Relaxed structures: Si2N2O

In Si2N2O, one Si atom in 12 was replaced by B or Al. All runs used one cell of 30 atoms, in which the atoms and the lattice relaxed.

B substituting for Si in Si2N2O (Cmc21), 1 in 12, spin-polarized, relaxed in PBE (VASP):
30
Lattice="-4.4501 -2.737 4.8632 4.4444 -2.7453 4.8533 -0.0105 5.4949 4.8654" pbc="T T T"
O -0.026 1.043 1.028
O -0.024 -1.184 3.493
Si -1.617 -0.833 3.706
Si 1.559 -0.838 3.732
N 1.931 -0.689 5.417
N -2.012 -0.629 5.392
O -0.011 1.175 5.89
Si 2.827 -1.952 6.19
Si -2.875 -1.917 6.161
Si 1.564 0.844 6.166
Si -1.597 0.887 6.157
N -2.545 3.446 7.742
N -2.531 -2.047 7.849
N -1.958 0.699 7.833
N 1.916 0.704 7.842
N 2.503 -2.018 7.878
N 2.524 3.432 7.866
O -0.011 -1.17 8.372
Si -1.588 -0.811 8.605
Si 1.553 -0.78 8.645
Si -2.873 1.959 8.585
Si 2.838 1.907 8.654
N -1.936 -0.658 10.286
N 1.948 -0.548 10.32
N 2.373 1.997 10.342
N -2.391 2.103 10.258
O 0.128 1.087 10.823
Si -1.462 0.845 11.049
B 1.555 0.816 11.051
O -0.02 -1.177 13.34

Al substituting for Si in Si2N2O (Cmc21), 1 in 12, spin-polarized, relaxed in PBE (VASP):
30
Lattice="-4.5145 -2.7964 4.9339 4.5217 -2.7895 4.9444 0.0101 5.567 4.9284" pbc="T T T"
O 0.023 1.225 1.192
O 0.018 -1.076 3.598
Si -1.592 -0.854 3.817
Si 1.623 -0.84 3.809
N -1.962 -0.728 5.517
N 2.036 -0.688 5.492
O 0.014 1.084 6.1
Si -2.909 -1.97 6.281
Si 2.953 -1.958 6.262
Si -1.595 0.805 6.274
Si 1.619 0.812 6.282
N 2.504 -2.142 7.945
N 2.48 3.447 7.936
N -2.463 -2.129 7.96
N -2.009 0.663 7.968
N 2.045 0.656 7.962
N -2.471 3.446 8.037
O 0.019 -1.118 8.529
Si 1.633 -0.864 8.745
Si -1.584 -0.847 8.745
Si -2.918 1.947 8.737
Si 2.943 1.954 8.718
N 2.049 -0.768 10.4
N -2.029 -0.71 10.42
N -2.624 2.054 10.448
N 2.616 2.142 10.38
O -0.099 1.177 10.927
Si -1.642 0.823 11.184
Al 1.579 0.854 11.2
O 0.02 -1.124 13.352
